Relaxed structures: Ba2H6CoO6

One point defect at a time was put into Ba2H6CoO6: H vacancy (site 1 of 3); H vacancy (site 3 of 3); O vacancy (5-fold site). The perfect cell has 30 atoms. Its lattice was held, and the atoms relaxed.

A neutral H vacancy (site 1 of 3) in Ba2H6CoO6 (P21/c), 30-atom cell, spin-polarized, relaxed in PBE:
29
Lattice="5.9729 -0.0018 0 0 0 6.5091 0.1776 -8.5118 0" pbc="T T T"
O 0.543 -2.438 0.14
Ba 2.966 -6.376 0.397
H 1.155 -0.207 1.138
H 5.032 -8.257 1.456
O 4.051 -0.3 1.483
O 1.008 -4.652 1.572
H 1.852 -4.135 1.624
O 3.685 -3.707 1.6
O 1.303 -8.223 1.975
H 3.883 -4.439 2.215
H 2.913 -2.609 2.78
Ba 5.781 -2.135 2.772
O 3.605 -6.485 3.105
Co 2.999 -8.491 3.154
O 2.485 -2.029 3.463
Ba 0.276 -6.385 3.654
H 3.129 -5.95 3.773
H 1.998 -3.926 4.381
H 4.365 -4.46 4.777
O 5.126 -3.847 4.762
O 5.325 -0.518 4.88
O 2.209 -8.193 5.034
O 1.997 -4.647 5.044
H 1.138 -0.109 5.041
H 5.333 -8.372 5.579
H 0.175 -1.847 5.944
Ba 3.273 -2.069 6.057
O 5.5 -5.964 6.25
Co 0.201 -4.317 6.344

A neutral H vacancy (site 3 of 3) in Ba2H6CoO6 (P21/c), 30-atom cell, spin-polarized, relaxed in PBE:
29
Lattice="5.9729 -0.0018 0 0 0 6.5091 0.1776 -8.5118 0" pbc="T T T"
O 0.536 -2.312 0.092
H 6.026 -6.764 0.392
Ba 3.007 -6.467 0.548
H 0.915 -0.163 0.929
H 5.079 -8.419 1.491
O 4 -0.319 1.55
O 0.866 -7.981 1.574
O 1.037 -4.6 1.648
H 1.923 -4.156 1.748
O 3.681 -3.731 1.713
H 3.867 -4.448 2.349
Ba 5.845 -2.225 2.733
H 2.892 -2.56 2.879
O 3.706 -6.443 3.206
Co 3.23 -0.059 3.421
O 2.457 -1.896 3.474
Ba 0.431 -6.387 3.61
H 3.217 -5.975 3.91
O 5.007 -0.409 4.623
H 4.355 -4.514 4.72
O 5.071 -3.857 4.793
O 2.225 -8.134 5.05
H 1.228 -0.15 4.999
H 5.157 -8.26 5.342
O 1.968 -4.708 5.301
H 0.112 -1.795 5.886
Ba 3.231 -2.206 6.092
O 5.561 -6.19 6.24
Co 0.489 -4.343 6.196
